Relaxed structures: PtPdGeSi

In PtPdGeSi, one Ge atom in 8 was replaced by Ga or Bi. All runs used one cell of 32 atoms, in which the atoms and the lattice relaxed.

PtPdGeSi (P21/m), relaxed in PBE:
{"group": "P2_1/m", "cell": {"a": 5.749, "b": 3.6, "c": 6.193, "beta": 90.35}, "sites": [["Ge", "2e", 0.3147, 0.75, 0.9181], ["Pd", "2e", 0.4956, 0.75, 0.3204], ["Pt", "2e", 0.0038, 0.75, 0.2101], ["Si", "2e", 0.1824, 0.25, 0.4224]]}

Ga substituting for Ge in PtPdGeSi (P21/m), 1 in 8, relaxed in PBE:
32
Lattice="-5.7241 0 -6.1778 5.7632 0 -6.215 5.7436 -7.1781 -0.0186" pbc="T T T"
Pt 0.046 -0.904 -11.096
Pd 2.885 -4.474 -10.419
Si 6.827 -6.281 -9.809
Si 1.074 -2.694 -9.773
Si 4.723 -4.489 -8.823
Si -1.02 -0.895 -8.804
Pd 2.926 -6.281 -8.2
Pd 8.671 -6.281 -8.212
Pd 2.92 -2.688 -8.183
Pt 5.767 -6.281 -7.528
Pt 0.003 -2.697 -7.495
Pt 5.746 -2.686 -7.513
Ge 1.842 -4.504 -6.695
Ge 7.569 -4.488 -6.726
Ge -3.902 -0.88 -6.677
Ge 1.826 -0.895 -6.707
Ga 3.958 -6.281 -5.707
Ge 9.7 -6.281 -5.72
Ge -1.789 -2.672 -5.685
Ge 3.954 -2.712 -5.703
Pt 0.027 -4.479 -4.9
Pt 5.784 -4.49 -4.912
Pt 0.04 -0.894 -4.894
Pd 2.845 -4.486 -4.218
Pd -2.899 -0.898 -4.199
Pd 2.865 -0.909 -4.223
Si 6.805 -6.281 -3.603
Si 1.055 -2.69 -3.576
Si 4.7 -4.487 -2.646
Si -1.044 -0.896 -2.627
Pd 2.9 -2.696 -1.986
Pt 5.721 -6.281 -1.323

Bi substituting for Ge in PtPdGeSi (P21/m), 1 in 8, relaxed in PBE:
32
Lattice="-5.7682 0 -6.2414 5.8113 0 -6.2825 5.7898 -7.2672 -0.0205" pbc="T T T"
Pt 0.056 -0.913 -11.213
Pd 2.946 -4.55 -10.547
Si 6.922 -6.359 -9.977
Si 1.094 -2.688 -9.816
Si 4.766 -4.55 -8.951
Si -1.024 -0.901 -8.931
Pd 2.902 -6.359 -8.347
Pd 8.741 -6.359 -8.318
Pd 2.964 -2.784 -8.238
Pt 5.877 -6.359 -7.771
Pt 5.79 -2.762 -7.591
Pt 0 -2.688 -7.571
Ge 1.755 -4.526 -6.824
Ge 7.65 -4.535 -6.803
Ge -4.035 -0.925 -6.804
Ge 1.86 -0.915 -6.783
Ge 9.793 -6.359 -5.798
Ge 3.993 -2.727 -5.756
Bi 3.987 -6.359 -5.738
Ge -1.797 -2.724 -5.736
Pt 0.034 -4.537 -4.951
Pt 5.905 -4.438 -4.895
Pt 0.116 -1.012 -4.874
Pd 2.924 -0.901 -4.285
Pd 2.821 -4.403 -4.182
Pd -2.969 -1.047 -4.161
Si 6.842 -6.359 -3.674
Si 1.073 -2.762 -3.554
Si 4.725 -4.503 -2.645
Si -1.064 -0.947 -2.625
Pd 2.943 -2.666 -1.976
Pt 5.739 -6.359 -1.377
